Crystal record: Sc4AgMg2In (R-3m)

This crystal was built from Sc4AgZn2In (R-3m) by replacing Zn by Mg.

Method
The geometry is from r2SCAN (VASP, 450 eV cutoff) under symmetry constraints. Values from PBEsol (VASP), the machine-learned potential PET-OMat-S and SOGGA (VASP) follow a separate relaxation.

Computing times, on virtual CPUs of a shared Intel Xeon server
Method | k-points | One run
r2SCAN (VASP) | 9×9×9 | 3.8 min on 8 CPUs
PBEsol (VASP) | 9×9×9 | 3.4 min on 2 CPUs
SOGGA (VASP) | 9×9×9 | 3.5 min on 2 CPUs
PET-OMat-S | n/a | under 1 s on 1 CPU
One run is the wall time to compute the 8-atom cell from scratch, at fixed geometry with those k-points, plus any analysis of its bands, orbitals and charges, which differs between methods.

SOGGA is a GGA for solids, which keeps the gradient expansion to second order. The density of states is a broadened average over interpolated bands, and can be 20% or more from the value at the Fermi level itself.

Structure
The crystal is trigonal (R-3m). Its primitive cell in JSON:
{"lattice_angstrom": [[-4.9868, 0.0, 0.0], [2.4934, -4.3187, 0.0], [2.4934, 1.4396, 8.1265]], "species": ["Sc", "Sc", "Sc", "Sc", "Mg", "Mg", "Ag", "In"], "fractional": [[0.2433, 0.1217, 0.365], [0.7567, 0.8783, 0.635], [0.7442, 0.3721, 0.1164], [0.2558, 0.6279, 0.8836], [0.4972, 0.2486, 0.7458], [0.5028, 0.7514, 0.2542], [0.0, 0.0, 0.0], [0.0, 0.5, 0.5]]}

Properties
Property | Method and value
Formation energy (eV/atom) | r2SCAN gives −0.253, PBEsol gives −0.229, PET-OMat-S gives −0.209, SOGGA gives −0.227
Volume per atom (Å³) | r2SCAN gives 21.88, PBEsol gives 21.22, PET-OMat-S gives 22.08, SOGGA gives 21.16
Bulk modulus (GPa) | PET-OMat-S gives 59
Density of states at E_F (states/eV per atom) | r2SCAN gives 0.81, PBEsol gives 0.98, SOGGA gives 0.95

It has no band gap in r2SCAN, and the states at the Fermi level are mainly Sc d.

Stability
At 0 K, PET-OMat-S finds no imaginary vibration in a supercell of 64 atoms.